Relaxed structures: BaZn2InSn

Films of BaZn2InSn with (100) faces were cut to different thicknesses. Each has the bulk's composition, and bare surfaces. Indices refer to the conventional cell of the ordered crystal (P4/nmm). The in-plane lattice was held at the bulk's, and all atoms relaxed.

BaZn2InSn (P4/nmm), relaxed in PBEsol:
{"group": "P4/nmm", "origin": 2, "cell": {"a": 4.65, "c": 11.324}, "sites": [["Ba", "2c", 0.25, 0.25, 0.7598], ["In", "2b", 0.25, 0.75, 0.5], ["Sn", "2c", 0.25, 0.25, 0.1287], ["Zn", "2a", 0.25, 0.75, 0], ["Zn", "2c", 0.25, 0.25, 0.365]]}

BaZn2InSn (P4/nmm), relaxed in r2SCAN+SOC:
{"group": "P4/nmm", "origin": 2, "cell": {"a": 4.699, "c": 11.477}, "sites": [["Ba", "2c", 0.25, 0.25, 0.7597], ["In", "2b", 0.25, 0.75, 0.5], ["Sn", "2c", 0.25, 0.25, 0.1281], ["Zn", "2a", 0.25, 0.75, 0], ["Zn", "2c", 0.25, 0.25, 0.365]]}

The (100) surface of BaZn2InSn (P4/nmm), 4.6 Å film, relaxed in r2SCAN:
10
Lattice="4.7001 0 0 0 11.4835 0 0 0 15.3248" pbc="T T F"
Sn 0 1.434 6.393
In 2.35 5.603 6.499
Ba 0 8.693 6.453
Zn 2.35 0.122 6.643
Zn 0 4.125 6.711
Zn 2.35 7.359 8.614
Zn 0 11.361 8.682
In 0 5.881 8.825
Ba 2.35 2.791 8.872
Sn 2.35 10.05 8.932

The (100) surface of BaZn2InSn (P4/nmm), 4.6 Å film, relaxed in PBEsol:
10
Lattice="4.6501 0 0 0 11.3242 0 0 0 15.3248" pbc="T T F"
Sn 0 1.324 6.356
Zn 2.325 0.027 6.546
Ba 0 8.754 6.477
In 2.325 5.434 6.624
Zn 0 3.946 6.798
Zn 2.325 7.379 8.527
In 0 5.89 8.701
Ba 2.325 2.57 8.848
Zn 0 11.297 8.779
Sn 2.325 10 8.969

The (100) surface of BaZn2InSn (P4/nmm), 4.6 Å film, relaxed in r2SCAN+SOC:
10
Lattice="4.6991 0 0 0 11.4779 0 0 0 15.3248" pbc="T T F"
Sn 0 1.439 6.393
In 2.35 5.609 6.496
Ba 0 8.68 6.451
Zn 2.35 0.121 6.651
Zn 0 4.128 6.705
Zn 2.35 7.35 8.62
Zn 0 11.357 8.673
In 0 5.869 8.828
Ba 2.35 2.798 8.874
Sn 2.35 10.039 8.932

The (100) surface of BaZn2InSn (P4/nmm), 7.0 Å film, relaxed in r2SCAN:
15
Lattice="4.7001 0 0 0 11.4835 0 0 0 17.6496" pbc="T T F"
Sn 0 1.324 6.251
Zn 2.35 0.134 6.441
Ba 0 8.846 6.461
Zn 0 4.013 6.643
In 2.35 5.665 6.598
Zn 0 0.151 8.825
Ba 2.35 2.632 8.825
In 0 5.809 8.825
Zn 2.35 7.409 8.825
Sn 2.35 10.104 8.825
Zn 0 4.013 11.007
In 2.35 5.665 11.052
Zn 2.35 0.134 11.208
Ba 0 8.846 11.189
Sn 0 1.324 11.398

The (100) surface of BaZn2InSn (P4/nmm), 7.0 Å film, relaxed in PBEsol:
15
Lattice="4.6501 0 0 0 11.3242 0 0 0 17.6496" pbc="T T F"
Sn 0 1.308 6.27
Zn 2.325 0.098 6.441
Ba 0 8.719 6.492
In 2.325 5.592 6.591
Zn 0 3.974 6.656
Zn 0 0.159 8.825
Ba 2.325 2.595 8.825
In 0 5.734 8.825
Zn 2.325 7.308 8.825
Sn 2.325 9.976 8.825
Zn 0 3.974 10.994
In 2.325 5.592 11.059
Zn 2.325 0.098 11.209
Ba 0 8.719 11.158
Sn 0 1.308 11.38

The (100) surface of BaZn2InSn (P4/nmm), 7.0 Å film, relaxed in r2SCAN+SOC:
15
Lattice="4.6991 0 0 0 11.4779 0 0 0 17.6496" pbc="T T F"
Sn 0 1.325 6.253
Zn 2.35 0.136 6.447
Ba 0 8.839 6.461
Zn 0 4.014 6.639
In 2.35 5.665 6.594
Zn 0 0.149 8.825
Ba 2.35 2.635 8.825
In 0 5.804 8.825
Zn 2.35 7.401 8.825
Sn 2.35 10.094 8.825
Zn 0 4.014 11.011
In 2.35 5.665 11.055
Zn 2.35 0.136 11.203
Ba 0 8.839 11.189
Sn 0 1.325 11.396

The (100) surface of BaZn2InSn (P4/nmm), 9.3 Å film, relaxed in r2SCAN:
20
Lattice="4.7001 0 0 0 11.4835 0 0 0 19.9744" pbc="T T F"
Sn 0 1.33 6.349
In 2.35 5.66 6.437
Ba 0 8.723 6.419
Zn 2.35 0.137 6.505
Zn 0 4.065 6.492
In 0 5.742 8.748
Zn 2.35 7.248 8.747
Sn 2.35 9.981 8.73
Zn 0 0.042 8.849
Ba 2.35 2.761 8.83
Ba 0 8.723 11.145
Zn 2.35 11.442 11.125
Sn 0 1.503 11.244
Zn 0 4.235 11.227
In 2.35 5.742 11.226
In 0 5.824 13.538
Zn 2.35 7.419 13.482
Zn 0 11.347 13.469
Ba 2.35 2.76 13.555
Sn 2.35 10.153 13.626

The (100) surface of BaZn2InSn (P4/nmm), 9.3 Å film, relaxed in PBEsol:
20
Lattice="4.6501 0 0 0 11.3242 0 0 0 19.9744" pbc="T T F"
Sn 0 1.311 6.365
Zn 2.325 0.105 6.527
Zn 0 4.02 6.518
In 2.325 5.588 6.468
Ba 0 8.607 6.473
Zn 0 0.043 8.849
Ba 2.325 2.711 8.832
In 0 5.659 8.781
Zn 2.325 7.156 8.762
Sn 2.325 9.846 8.759
Ba 0 8.613 11.142
Zn 2.325 11.282 11.126
Sn 0 1.479 11.215
Zn 0 4.168 11.212
In 2.325 5.665 11.193
Zn 0 11.219 13.447
Ba 2.325 2.717 13.501
In 0 5.736 13.507
Zn 2.325 7.304 13.457
Sn 2.325 10.013 13.61

The (100) surface of BaZn2InSn (P4/nmm), 9.3 Å film, relaxed in r2SCAN+SOC:
20
Lattice="4.6991 0 0 0 11.4779 0 0 0 19.9744" pbc="T T F"
Sn 0 1.33 6.351
In 2.35 5.66 6.44
Ba 0 8.719 6.423
Zn 2.35 0.138 6.508
Zn 0 4.064 6.491
In 0 5.738 8.748
Sn 2.35 9.975 8.731
Ba 2.35 2.761 8.829
Zn 2.35 7.244 8.752
Zn 0 0.042 8.851
Ba 0 8.717 11.145
Zn 2.35 11.436 11.123
Sn 0 1.503 11.243
Zn 0 4.234 11.222
In 2.35 5.739 11.227
In 0 5.818 13.534
Zn 2.35 7.414 13.483
Zn 0 11.34 13.466
Ba 2.35 2.759 13.552
Sn 2.35 10.148 13.623
